Relaxed structures from a DFT study of interstitial B in As2Se3 (P21/c)

They can include metastable forms and reference structures, such as a clean host or a free molecule. Learned potentials proposed many of the starting structures, and made any amorphous part.

A periodic cell (24 As, 1 B and 36 Se atoms, charge -1), relaxed in r2SCAN+rVV10:
61
Lattice="0 9.9959 0 0.1042 0 12.0943 12.9675 0 0.0064" pbc="T T T"
As 3.951 6.75 0.081
As 8.146 6.769 0.055
As 12.609 6.701 0.474
Se 4.641 8.817 1.067
Se 8.741 8.823 1.128
Se 1.922 2.003 1.457
Se 6.269 2.077 1.454
Se 10.545 2.1 1.487
Se 0.346 8.728 1.498
Se 6.691 5.904 1.828
Se 2.569 5.921 2.006
Se 10.847 5.906 1.966
As 6.203 8.055 2.779
As 10.299 8.068 2.858
As 2.292 8.086 2.956
As 0.48 3.03 3.142
As 4.81 3.045 3.158
As 9.212 3.279 3.172
Se 4.264 0.912 4.147
Se 12.77 0.923 4.135
Se 8.584 1.141 4.097
Se 4.758 7.07 4.515
Se 8.876 7.129 4.615
Se 2.034 3.768 4.831
Se 6.317 3.876 4.862
Se 10.776 3.949 4.881
Se 12.577 7.095 4.918
As 1.651 8.058 5.532
As 2.698 1.696 5.862
As 7.071 1.83 5.861
As 11.301 1.805 5.872
As 10.008 8.824 5.999
As 6.098 8.295 6.185
B 11.56 7.644 6.624
Se 2.309 6.183 7.01
Se 6.734 6.205 7.185
Se 12.815 2.78 7.531
Se 4.102 2.898 7.471
Se 8.475 3.004 7.507
Se 10.963 6.014 7.666
Se 4.458 9.086 7.798
Se 12.742 8.821 7.865
Se 8.732 9.106 8.006
As 3.833 6.945 8.717
As 8.306 6.896 8.899
As 11.408 1.763 9.239
As 2.748 1.854 9.212
As 7.044 1.983 9.21
As 12.631 6.809 9.213
Se 10.875 3.937 10.22
Se 2.127 3.978 10.176
Se 6.444 4.108 10.193
Se 2.555 7.93 10.599
Se 6.755 7.908 10.588
Se 4.347 1.161 10.892
Se 8.569 1.201 10.917
Se 12.961 1.009 10.951
Se 11.309 7.85 10.959
As 0.605 3.126 11.893
As 4.949 3.239 11.91
As 9.298 3.266 11.915

A periodic cell (24 As, 1 B and 36 Se atoms, charge +3), relaxed in HSE06:
61
Lattice="0 9.9959 0 0.1042 0 12.0943 12.9675 0 0.0064" pbc="T T T"
As 3.699 6.748 0.144
As 8.055 6.772 0.114
As 12.5 6.718 0.278
Se 4.324 8.789 1.206
Se 8.745 8.772 1.184
Se 0.121 8.784 1.269
Se 1.935 1.976 1.465
Se 10.275 2.1 1.5
Se 6.355 1.883 1.581
Se 6.485 5.914 1.76
Se 10.858 5.878 1.825
Se 2.253 5.915 1.878
As 8.44 2.892 2.828
As 5.929 7.99 2.828
As 10.283 7.959 2.843
As 1.698 8.016 2.91
As 0.626 3.027 3.202
As 4.781 2.948 3.254
Se 12.909 0.942 4.203
Se 8.577 0.99 4.228
Se 4.291 0.833 4.264
Se 8.883 6.906 4.551
Se 0.328 6.967 4.611
Se 4.593 6.989 4.576
Se 2.243 3.758 4.839
Se 6.326 3.788 4.892
Se 10.815 3.925 4.881
As 11.306 1.732 5.761
As 2.798 1.722 5.957
As 7.008 1.759 5.952
As 10.34 7.996 6.112
As 1.756 8.166 6.164
As 5.974 8.202 6.177
B 11.441 4.513 6.606
Se 2.379 6.147 7.259
Se 6.543 6.17 7.271
Se 12.589 3.132 7.448
Se 8.426 2.96 7.519
Se 4.199 2.918 7.557
Se 10.989 6.117 7.572
Se 8.916 8.919 7.828
Se 0.243 9.056 7.872
Se 4.451 9.08 7.865
As 8.118 6.922 8.919
As 3.911 6.995 8.908
As 7.082 1.908 9.225
As 0.118 7.123 9.213
As 2.877 1.926 9.32
As 11.177 2.038 9.426
Se 6.495 4.019 10.223
Se 10.819 4.202 10.341
Se 2.336 4.025 10.365
Se 2.407 8.042 10.583
Se 6.805 8.018 10.613
Se 11.389 7.979 10.675
Se 8.761 1.25 10.862
Se 12.883 1.26 10.912
Se 4.456 1.137 10.963
As 9.185 3.365 11.897
As 5.049 3.226 11.966
As 0.7 3.251 11.983

A periodic cell (24 As, 1 B and 36 Se atoms, charge +2, net moment 1 μB), relaxed in HSE06:
61
Lattice="0 9.9959 0 0.1042 0 12.0943 12.9675 0 0.0064" pbc="T T T"
As 3.739 6.735 0.148
As 8.078 6.778 0.15
As 12.519 6.697 0.257
Se 0.137 8.772 1.238
Se 4.367 8.796 1.169
Se 8.788 8.792 1.206
Se 1.907 2.016 1.444
Se 6.136 1.969 1.442
Se 10.478 2.09 1.463
Se 10.896 5.87 1.839
Se 6.535 5.955 1.826
Se 2.28 5.917 1.889
As 5.948 8.052 2.834
As 1.726 8.031 2.881
As 10.33 7.959 2.852
As 8.845 3.004 2.96
As 0.549 3.026 3.174
As 4.81 2.992 3.188
Se 12.825 0.922 4.146
Se 4.249 0.897 4.207
Se 8.866 1.041 4.311
Se 8.915 6.911 4.559
Se 0.35 7 4.595
Se 4.606 7.029 4.571
Se 6.439 3.752 4.814
Se 2.094 3.758 4.862
Se 10.998 4.011 4.961
As 11.261 1.739 5.74
As 2.757 1.727 5.909
As 7.115 1.756 5.901
As 10.362 7.984 6.135
As 1.753 8.186 6.183
As 5.974 8.223 6.19
B 11.579 4.484 6.725
Se 2.373 6.149 7.241
Se 6.569 6.171 7.239
Se 4.154 2.919 7.51
Se 8.403 2.96 7.56
Se 12.66 3.092 7.589
Se 10.956 6.088 7.64
Se 8.954 8.883 7.87
Se 0.204 9.02 7.88
Se 4.46 9.053 7.897
As 8.1 6.881 8.938
As 3.907 6.955 8.916
As 12.916 7.027 9.124
As 2.742 1.969 9.226
As 7.023 1.923 9.263
As 11.181 2.047 9.406
Se 6.432 4.013 10.261
Se 2.172 4.057 10.267
Se 10.744 4.174 10.355
Se 2.451 7.968 10.605
Se 6.803 7.99 10.633
Se 11.342 7.941 10.683
Se 4.259 1.159 10.897
Se 8.676 1.198 10.891
Se 12.854 1.229 10.91
As 4.866 3.208 11.941
As 0.628 3.242 11.951
As 9.178 3.264 11.978

A periodic cell (24 As, 1 B and 36 Se atoms, charge +1), relaxed in HSE06:
61
Lattice="0 9.9959 0 0.1042 0 12.0943 12.9675 0 0.0064" pbc="T T T"
As 8.066 6.735 0.248
As 3.702 6.761 0.199
As 12.362 6.788 0.195
Se 4.354 8.798 1.235
Se 12.971 8.835 1.239
Se 8.692 8.785 1.271
Se 6.353 2.038 1.443
Se 1.922 1.92 1.495
Se 10.686 2.039 1.491
Se 6.499 5.933 1.926
Se 10.863 5.945 1.905
Se 2.155 5.976 1.894
As 5.904 8.034 2.911
As 10.253 8.021 2.94
As 1.569 8.071 2.898
As 4.888 3.065 3.079
As 0.556 3.026 3.187
As 9.443 3.198 3.211
Se 4.477 0.976 4.202
Se 8.84 1.07 4.376
Se 12.721 1.114 4.437
Se 0.212 7.041 4.621
Se 4.528 7.043 4.642
Se 8.843 6.999 4.635
Se 6.457 3.896 4.748
Se 2.219 3.794 4.777
Se 10.948 3.961 4.861
As 6.848 1.848 5.803
B 11.699 2.302 5.773
As 2.823 1.772 5.854
As 1.57 8.236 6.243
As 5.97 8.137 6.269
As 10.242 8.074 6.311
As 10.07 1.166 6.48
Se 6.523 6.075 7.324
Se 2.219 6.188 7.27
Se 8.55 2.941 7.373
Se 12.844 2.964 7.379
Se 10.927 6.049 7.353
Se 4.255 2.925 7.461
Se 4.446 8.999 7.945
Se 12.98 9.024 7.929
Se 8.713 8.854 8.026
As 3.785 6.915 8.942
As 8.117 6.757 8.996
As 12.469 6.926 8.981
As 11.529 2.005 9.149
As 2.917 1.865 9.21
As 7.219 1.809 9.29
Se 6.665 3.97 10.177
Se 2.354 3.943 10.265
Se 10.913 4.048 10.251
Se 6.771 7.836 10.698
Se 2.435 7.95 10.669
Se 11.051 7.93 10.673
Se 0.093 1.145 10.793
Se 4.566 1.108 10.808
Se 8.816 1.125 10.909
As 0.744 3.15 11.91
As 5.109 3.169 11.863
As 9.398 3.205 11.945

A periodic cell (24 As, 1 B and 36 Se atoms, net moment 1 μB), relaxed in HSE06:
61
Lattice="0 9.9959 0 0.1042 0 12.0943 12.9675 0 0.0064" pbc="T T T"
As 8.13 6.74 0.239
As 3.79 6.807 0.185
As 12.44 6.775 0.201
Se 8.782 8.809 1.223
Se 0.086 8.851 1.184
Se 4.438 8.859 1.198
Se 1.945 2.055 1.396
Se 6.24 2.094 1.425
Se 10.659 2.029 1.454
Se 2.272 6.024 1.9
Se 6.553 5.999 1.929
Se 10.959 5.96 1.93
As 1.651 8.129 2.866
As 5.987 8.119 2.887
As 10.329 8.055 2.913
As 0.599 3.136 3.106
As 4.833 3.106 3.115
As 9.411 3.149 3.198
Se 4.315 1.009 4.147
Se 12.857 1.148 4.238
Se 8.763 1.05 4.382
Se 0.293 7.098 4.592
Se 8.917 7.05 4.606
Se 4.606 7.152 4.626
Se 6.426 3.931 4.748
Se 2.176 3.881 4.78
Se 10.914 3.863 4.861
B 11.76 2.169 5.627
As 2.744 1.824 5.826
As 6.874 1.956 5.928
As 10.241 0.929 6.248
As 1.623 8.287 6.242
As 10.376 8.041 6.299
As 6.046 8.245 6.263
Se 2.329 6.243 7.239
Se 12.808 2.812 7.319
Se 6.599 6.154 7.259
Se 4.161 2.99 7.45
Se 10.998 5.949 7.363
Se 8.333 3.042 7.512
Se 12.991 8.971 7.934
Se 8.872 8.838 8.022
Se 4.524 9.068 7.956
As 3.883 6.97 8.925
As 8.199 6.739 8.961
As 12.526 6.842 8.97
As 11.446 1.896 9.098
As 2.79 1.957 9.176
As 7.033 1.931 9.268
Se 10.832 3.982 10.144
Se 6.468 4.041 10.229
Se 2.206 4.053 10.178
Se 6.863 7.848 10.664
Se 11.115 7.869 10.661
Se 2.503 7.969 10.65
Se 13.034 1.179 10.775
Se 4.339 1.19 10.859
Se 8.647 1.164 10.878
As 0.661 3.215 11.853
As 4.925 3.241 11.917
As 9.367 3.192 11.909

A periodic cell (24 As, 1 B and 36 Se atoms, charge -1), relaxed in HSE06:
61
Lattice="0 9.9959 0 0.1042 0 12.0943 12.9675 0 0.0064" pbc="T T T"
As 8.138 6.748 0.23
As 12.43 6.748 0.215
As 3.814 6.826 0.187
Se 0.117 8.831 1.163
Se 8.778 8.825 1.203
Se 4.45 8.882 1.194
Se 1.964 2.067 1.367
Se 6.216 2.106 1.421
Se 10.657 1.979 1.47
Se 2.306 6.03 1.909
Se 6.55 6.012 1.921
Se 10.954 5.969 1.964
As 1.667 8.139 2.866
As 6.011 8.136 2.878
As 10.329 8.091 2.901
As 0.621 3.128 3.091
As 4.823 3.111 3.126
As 9.431 3.097 3.234
Se 4.308 1.015 4.155
Se 12.926 1.113 4.183
Se 8.737 1.029 4.454
Se 0.289 7.121 4.586
Se 4.63 7.201 4.634
Se 8.935 7.151 4.614
Se 6.413 3.953 4.735
Se 2.171 3.892 4.781
Se 10.965 3.781 4.88
B 11.806 2.051 5.594
As 2.724 1.831 5.825
As 6.867 2.003 5.972
As 10.283 0.862 6.255
As 10.482 8.149 6.286
As 1.589 8.32 6.255
As 6.079 8.289 6.268
Se 6.646 6.186 7.229
Se 2.335 6.275 7.231
Se 12.839 2.701 7.3
Se 10.948 5.852 7.434
Se 4.098 3.028 7.46
Se 8.246 3.156 7.545
Se 12.926 8.932 7.937
Se 8.95 8.845 8.031
Se 4.541 9.093 7.958
As 8.268 6.727 8.93
As 3.899 6.988 8.911
As 12.468 6.748 8.962
As 11.436 1.839 9.068
As 2.733 1.977 9.17
As 6.989 1.987 9.257
Se 10.806 3.94 10.122
Se 2.156 4.074 10.167
Se 6.416 4.072 10.259
Se 6.895 7.843 10.634
Se 2.517 7.968 10.646
Se 11.103 7.824 10.682
Se 4.292 1.21 10.849
Se 13.033 1.164 10.775
Se 8.592 1.162 10.859
As 0.637 3.204 11.846
As 4.877 3.247 11.933
As 9.384 3.151 11.92

A periodic cell (24 As, 1 B and 36 Se atoms, charge +3), relaxed in DD-RSH-CAM:
61
Lattice="0 9.9959 0 0.1042 0 12.0943 12.9675 0 0.0064" pbc="T T T"
As 3.7 6.75 0.145
As 8.056 6.774 0.115
As 12.499 6.721 0.277
Se 4.323 8.791 1.208
Se 8.745 8.774 1.186
Se 0.119 8.786 1.27
Se 1.934 1.974 1.465
Se 10.275 2.098 1.5
Se 6.353 1.882 1.582
Se 6.486 5.915 1.76
Se 10.859 5.88 1.825
Se 2.252 5.917 1.877
As 8.442 2.893 2.828
As 5.928 7.99 2.83
As 10.284 7.96 2.844
As 1.695 8.016 2.91
As 0.627 3.027 3.2
As 4.781 2.948 3.253
Se 12.908 0.943 4.202
Se 8.581 0.993 4.23
Se 4.29 0.834 4.264
Se 8.887 6.904 4.553
Se 0.328 6.965 4.612
Se 4.594 6.987 4.576
Se 2.242 3.759 4.838
Se 6.329 3.789 4.889
Se 10.816 3.926 4.879
As 11.305 1.733 5.759
As 2.797 1.723 5.956
As 7.01 1.761 5.951
As 10.342 7.997 6.114
As 1.755 8.165 6.165
As 5.974 8.2 6.177
B 11.442 4.515 6.607
Se 2.377 6.147 7.261
Se 6.542 6.169 7.273
Se 12.589 3.132 7.448
Se 8.426 2.961 7.52
Se 4.198 2.92 7.556
Se 10.984 6.117 7.575
Se 8.917 8.918 7.83
Se 0.241 9.054 7.87
Se 4.451 9.078 7.865
As 8.117 6.922 8.92
As 3.91 6.995 8.909
As 7.083 1.908 9.225
As 0.112 7.121 9.21
As 2.879 1.926 9.318
As 11.179 2.036 9.426
Se 6.496 4.017 10.223
Se 10.818 4.199 10.34
Se 2.336 4.023 10.365
Se 2.408 8.043 10.583
Se 6.806 8.02 10.614
Se 11.387 7.981 10.674
Se 8.762 1.248 10.862
Se 12.884 1.259 10.911
Se 4.456 1.135 10.962
As 9.185 3.363 11.897
As 0.7 3.248 11.982
As 5.047 3.224 11.965

A periodic cell (24 As, 1 B and 36 Se atoms, charge +2, net moment 1 μB), relaxed in DD-RSH-CAM:
61
Lattice="0 9.9959 0 0.1042 0 12.0943 12.9675 0 0.0064" pbc="T T T"
As 3.741 6.737 0.15
As 8.079 6.782 0.152
As 12.515 6.701 0.255
Se 0.133 8.773 1.238
Se 4.367 8.795 1.175
Se 8.787 8.795 1.208
Se 1.908 2.013 1.443
Se 6.139 1.97 1.444
Se 10.478 2.093 1.461
Se 10.894 5.874 1.839
Se 6.538 5.958 1.829
Se 2.278 5.919 1.888
As 5.947 8.053 2.838
As 1.721 8.03 2.881
As 10.327 7.962 2.853
As 8.848 3.01 2.959
As 0.552 3.026 3.173
As 4.812 2.993 3.188
Se 12.826 0.923 4.143
Se 4.252 0.898 4.206
Se 8.871 1.047 4.31
Se 8.915 6.911 4.56
Se 0.347 6.997 4.595
Se 4.606 7.027 4.573
Se 6.443 3.754 4.811
Se 2.097 3.758 4.86
Se 11.002 4.013 4.957
As 11.262 1.739 5.736
As 2.76 1.728 5.907
As 7.119 1.759 5.901
As 10.36 7.986 6.135
As 1.748 8.182 6.186
As 5.971 8.221 6.194
B 11.582 4.484 6.723
Se 2.367 6.147 7.245
Se 6.57 6.17 7.242
Se 4.155 2.919 7.51
Se 8.405 2.963 7.56
Se 12.661 3.093 7.587
Se 10.945 6.085 7.639
Se 8.954 8.882 7.872
Se 0.196 9.016 7.879
Se 4.457 9.05 7.899
As 8.097 6.881 8.941
As 3.903 6.952 8.918
As 12.897 7.021 9.119
As 2.748 1.964 9.226
As 7.026 1.924 9.263
As 11.184 2.046 9.404
Se 6.434 4.014 10.261
Se 2.177 4.053 10.267
Se 10.747 4.173 10.352
Se 2.454 7.967 10.608
Se 6.802 7.993 10.635
Se 11.334 7.941 10.683
Se 4.264 1.154 10.896
Se 8.679 1.198 10.89
Se 12.856 1.226 10.907
As 0.631 3.239 11.949
As 4.87 3.204 11.939
As 9.179 3.265 11.975

A periodic cell (24 As, 1 B and 36 Se atoms, charge +1), relaxed in DD-RSH-CAM:
61
Lattice="0 9.9959 0 0.1042 0 12.0943 12.9675 0 0.0064" pbc="T T T"
As 8.065 6.737 0.249
As 3.702 6.764 0.2
As 12.362 6.791 0.196
Se 4.354 8.799 1.236
Se 12.972 8.836 1.24
Se 8.691 8.786 1.272
Se 6.351 2.036 1.442
Se 1.919 1.918 1.495
Se 10.684 2.038 1.491
Se 6.499 5.935 1.927
Se 10.863 5.947 1.905
Se 2.155 5.978 1.894
As 5.902 8.035 2.912
As 10.251 8.023 2.941
As 1.568 8.072 2.898
As 4.89 3.066 3.078
As 0.556 3.028 3.186
As 9.443 3.2 3.209
Se 4.476 0.978 4.202
Se 8.841 1.073 4.376
Se 12.722 1.116 4.437
Se 0.213 7.04 4.621
Se 4.529 7.042 4.643
Se 8.845 6.999 4.636
Se 6.456 3.897 4.747
Se 2.219 3.794 4.775
Se 10.947 3.961 4.86
As 6.847 1.85 5.802
B 11.7 2.302 5.773
As 2.822 1.774 5.854
As 1.57 8.234 6.243
As 5.97 8.136 6.27
As 10.242 8.073 6.312
As 10.07 1.165 6.481
Se 6.522 6.074 7.326
Se 2.219 6.187 7.271
Se 8.55 2.94 7.373
Se 12.845 2.965 7.378
Se 10.927 6.048 7.354
Se 4.253 2.927 7.46
Se 4.447 8.997 7.945
Se 12.98 9.022 7.929
Se 8.714 8.853 8.026
As 3.783 6.915 8.942
As 8.116 6.757 8.996
As 12.468 6.925 8.982
As 11.532 2.006 9.149
As 2.918 1.864 9.209
As 7.219 1.808 9.29
Se 6.665 3.969 10.176
Se 2.355 3.941 10.266
Se 10.913 4.047 10.25
Se 6.772 7.838 10.698
Se 11.052 7.931 10.674
Se 2.436 7.951 10.669
Se 0.094 1.142 10.791
Se 4.565 1.106 10.807
Se 8.817 1.124 10.908
As 0.743 3.147 11.908
As 5.11 3.166 11.861
As 9.398 3.203 11.944

A periodic cell (24 As, 1 B and 36 Se atoms, net moment 1 μB), relaxed in DD-RSH-CAM:
61
Lattice="0 9.9959 0 0.1042 0 12.0943 12.9675 0 0.0064" pbc="T T T"
As 8.13 6.743 0.24
As 3.791 6.81 0.186
As 12.44 6.778 0.202
Se 8.782 8.81 1.224
Se 0.086 8.853 1.185
Se 4.437 8.861 1.2
Se 1.944 2.053 1.395
Se 6.239 2.093 1.424
Se 10.657 2.027 1.453
Se 2.272 6.027 1.9
Se 6.553 6.002 1.93
Se 10.959 5.962 1.931
As 1.65 8.131 2.867
As 5.986 8.12 2.888
As 10.328 8.056 2.913
As 0.6 3.137 3.105
As 4.835 3.107 3.114
As 9.412 3.149 3.197
Se 4.315 1.012 4.147
Se 12.86 1.149 4.237
Se 8.763 1.05 4.384
Se 0.294 7.098 4.592
Se 8.92 7.051 4.607
Se 4.608 7.151 4.627
Se 6.426 3.933 4.747
Se 2.176 3.882 4.778
Se 10.914 3.862 4.861
B 11.761 2.167 5.627
As 2.743 1.826 5.825
As 6.871 1.958 5.927
As 10.239 0.926 6.249
As 1.623 8.286 6.243
As 10.377 8.043 6.302
As 6.046 8.243 6.265
Se 2.329 6.242 7.24
Se 12.809 2.814 7.318
Se 6.599 6.153 7.261
Se 4.158 2.993 7.449
Se 10.996 5.949 7.365
Se 8.332 3.041 7.511
Se 12.991 8.969 7.933
Se 8.872 8.837 8.022
Se 4.525 9.066 7.957
As 3.881 6.969 8.925
As 8.198 6.739 8.961
As 12.525 6.841 8.971
As 11.449 1.896 9.097
As 2.791 1.956 9.175
As 7.033 1.93 9.267
Se 10.831 3.98 10.142
Se 6.467 4.038 10.228
Se 2.205 4.05 10.178
Se 6.865 7.849 10.664
Se 11.117 7.87 10.662
Se 2.505 7.971 10.651
Se 13.035 1.177 10.773
Se 4.34 1.189 10.857
Se 8.647 1.162 10.876
As 0.66 3.213 11.851
As 4.925 3.239 11.915
As 9.366 3.189 11.907

A periodic cell (24 As, 1 B and 36 Se atoms, charge -1), relaxed in DD-RSH-CAM:
61
Lattice="0 9.9959 0 0.1042 0 12.0943 12.9675 0 0.0064" pbc="T T T"
As 3.814 6.828 0.188
As 8.138 6.75 0.231
As 12.43 6.751 0.218
Se 0.118 8.834 1.165
Se 8.778 8.825 1.204
Se 4.449 8.884 1.196
Se 1.963 2.066 1.366
Se 6.215 2.104 1.421
Se 10.655 1.978 1.469
Se 2.306 6.033 1.91
Se 6.55 6.015 1.922
Se 10.955 5.97 1.965
As 1.667 8.141 2.866
As 6.01 8.137 2.879
As 10.328 8.091 2.903
As 0.623 3.129 3.09
As 4.824 3.111 3.125
As 9.432 3.098 3.233
Se 4.309 1.017 4.156
Se 12.927 1.115 4.183
Se 8.737 1.031 4.456
Se 0.29 7.121 4.586
Se 8.937 7.149 4.615
Se 4.631 7.2 4.635
Se 6.412 3.955 4.733
Se 2.172 3.894 4.78
Se 10.966 3.782 4.879
B 11.807 2.052 5.593
As 2.723 1.833 5.824
As 6.863 2.006 5.971
As 10.281 0.861 6.255
As 10.482 8.145 6.288
As 1.59 8.317 6.255
As 6.079 8.287 6.27
Se 6.646 6.184 7.23
Se 2.335 6.274 7.232
Se 12.839 2.704 7.299
Se 10.945 5.854 7.435
Se 4.095 3.031 7.46
Se 8.245 3.155 7.544
Se 12.926 8.929 7.936
Se 8.952 8.842 8.031
Se 4.541 9.091 7.96
As 8.267 6.726 8.931
As 3.897 6.987 8.912
As 12.466 6.747 8.962
As 11.439 1.838 9.066
As 2.734 1.976 9.169
As 6.988 1.986 9.256
Se 10.806 3.937 10.121
Se 2.155 4.072 10.166
Se 6.415 4.07 10.258
Se 6.897 7.845 10.634
Se 2.519 7.969 10.647
Se 11.105 7.825 10.683
Se 4.293 1.209 10.847
Se 13.035 1.163 10.773
Se 8.591 1.16 10.856
As 0.637 3.202 11.845
As 9.383 3.148 11.918
As 4.877 3.245 11.932

A periodic cell (24 As and 36 Se atoms), relaxed in HSE06:
60
Lattice="0 9.9959 0 0.1042 0 12.0943 12.9675 0 0.0064" pbc="T T T"
As 3.807 6.765 0.147
As 8.14 6.756 0.152
As 12.466 6.763 0.16
Se 0.145 8.81 1.182
Se 4.457 8.807 1.182
Se 8.79 8.794 1.189
Se 6.24 2.042 1.486
Se 1.894 2.055 1.483
Se 10.562 2.053 1.491
Se 2.294 5.946 1.855
Se 6.609 5.947 1.851
Se 10.941 5.945 1.861
As 1.707 8.046 2.85
As 6.019 8.043 2.85
As 10.358 8.044 2.859
As 4.85 3.034 3.21
As 9.168 3.048 3.21
As 0.517 3.058 3.207
Se 4.251 0.937 4.206
Se 8.596 0.939 4.215
Se 12.879 0.962 4.209
Se 0.329 7.042 4.577
Se 4.645 7.04 4.582
Se 8.984 7.045 4.593
Se 2.086 3.801 4.875
Se 6.42 3.793 4.87
Se 10.711 3.816 4.873
As 2.733 1.756 5.907
As 7.069 1.752 5.917
As 11.368 1.776 5.918
As 1.718 8.224 6.196
As 6.03 8.229 6.196
As 10.379 8.22 6.208
Se 2.371 6.183 7.236
Se 6.688 6.192 7.235
Se 11.039 6.176 7.242
Se 4.121 2.938 7.525
Se 8.444 2.948 7.537
Se 12.77 2.96 7.526
Se 4.514 9.049 7.899
Se 8.861 9.041 7.902
Se 0.22 9.069 7.903
As 8.258 6.942 8.897
As 3.927 6.954 8.905
As 12.592 6.961 8.899
As 2.737 1.946 9.254
As 7.073 1.94 9.265
As 11.384 1.958 9.256
Se 2.164 4.05 10.249
Se 6.476 4.043 10.252
Se 10.802 4.06 10.25
Se 11.198 7.945 10.625
Se 2.526 7.952 10.617
Se 6.878 7.951 10.616
Se 4.301 1.186 10.922
Se 8.638 1.187 10.933
Se 12.945 1.207 10.926
As 0.631 3.247 11.949
As 4.959 3.226 11.956
As 9.29 3.238 11.957

A periodic cell (24 As and 36 Se atoms), relaxed in DD-RSH-CAM:
60
Lattice="0 9.9959 0 0.1042 0 12.0943 12.9675 0 0.0064" pbc="T T T"
As 3.81 6.762 0.153
As 8.14 6.76 0.161
As 12.462 6.764 0.158
Se 0.139 8.808 1.183
Se 4.457 8.806 1.187
Se 8.782 8.806 1.191
Se 6.234 2.041 1.482
Se 1.897 2.054 1.482
Se 10.558 2.051 1.484
Se 6.609 5.944 1.855
Se 10.941 5.949 1.861
Se 2.289 5.95 1.857
As 6.022 8.044 2.85
As 1.7 8.049 2.852
As 10.35 8.048 2.853
As 4.851 3.039 3.207
As 9.171 3.046 3.213
As 0.516 3.056 3.207
Se 4.254 0.942 4.203
Se 8.588 0.943 4.213
Se 12.886 0.957 4.204
Se 0.325 7.045 4.579
Se 4.648 7.042 4.578
Se 8.974 7.051 4.582
Se 2.085 3.806 4.871
Se 6.412 3.797 4.875
Se 10.716 3.824 4.881
As 2.733 1.761 5.903
As 7.067 1.757 5.912
As 11.376 1.779 5.908
As 1.719 8.228 6.191
As 6.031 8.226 6.198
As 10.366 8.232 6.198
Se 2.365 6.188 7.233
Se 6.689 6.186 7.234
Se 11.032 6.192 7.238
Se 4.122 2.938 7.524
Se 8.448 2.947 7.53
Se 12.766 2.951 7.532
Se 0.204 9.04 7.897
Se 4.516 9.047 7.901
Se 8.849 9.041 7.904
As 8.249 6.947 8.901
As 12.582 6.949 8.914
As 3.922 6.951 8.901
As 2.745 1.948 9.258
As 7.077 1.942 9.26
As 11.396 1.955 9.254
Se 2.156 4.05 10.247
Se 6.475 4.039 10.25
Se 10.799 4.053 10.249
Se 6.87 7.946 10.629
Se 2.538 7.951 10.624
Se 11.187 7.952 10.63
Se 4.309 1.183 10.923
Se 8.642 1.19 10.926
Se 12.953 1.197 10.927
As 0.63 3.244 11.95
As 4.956 3.229 11.954
As 9.284 3.237 11.956

A periodic cell (24 As, 1 B and 36 Se atoms, charge +2, atomic moments summing to 0.6 μB), relaxed in r2SCAN+rVV10:
61
Lattice="0 9.9959 0 0.1042 0 12.0943 12.9675 0 0.0064" pbc="T T T"
As 3.754 6.724 0.141
As 8.088 6.772 0.131
As 12.515 6.691 0.238
Se 0.135 8.779 1.228
Se 4.373 8.803 1.169
Se 8.788 8.798 1.2
Se 1.925 1.988 1.441
Se 6.165 1.948 1.455
Se 10.504 2.082 1.471
Se 6.557 5.925 1.833
Se 10.901 5.853 1.844
Se 2.286 5.895 1.89
As 5.952 8.034 2.843
As 1.722 8.021 2.888
As 10.329 7.956 2.861
As 8.847 2.988 2.967
As 0.551 3.013 3.171
As 4.803 2.98 3.193
Se 12.816 0.892 4.144
Se 4.239 0.854 4.189
Se 8.852 0.999 4.305
Se 8.893 6.899 4.569
Se 0.326 6.973 4.602
Se 4.594 7.001 4.581
Se 6.439 3.766 4.822
Se 2.095 3.772 4.865
Se 10.999 4.007 4.944
As 11.25 1.711 5.749
As 2.764 1.725 5.907
As 7.105 1.746 5.912
As 10.347 8.019 6.128
As 1.743 8.191 6.184
As 5.981 8.226 6.187
B 11.589 4.484 6.711
Se 2.373 6.141 7.244
Se 6.578 6.158 7.24
Se 4.171 2.949 7.501
Se 8.415 2.985 7.554
Se 12.687 3.108 7.578
Se 10.948 6.082 7.625
Se 8.956 8.941 7.885
Se 0.196 9.071 7.883
Se 4.469 9.078 7.909
As 8.109 6.903 8.94
As 3.917 6.96 8.925
As 12.912 7.054 9.121
As 7.015 1.925 9.25
As 2.735 1.974 9.202
As 11.175 2.04 9.39
Se 6.424 4.031 10.257
Se 2.178 4.069 10.27
Se 10.745 4.183 10.345
Se 2.444 7.994 10.615
Se 6.787 8.019 10.632
Se 11.299 7.946 10.675
Se 4.253 1.161 10.894
Se 8.674 1.197 10.895
Se 12.852 1.229 10.916
As 4.872 3.209 11.964
As 0.626 3.253 11.97
As 9.181 3.277 11.993
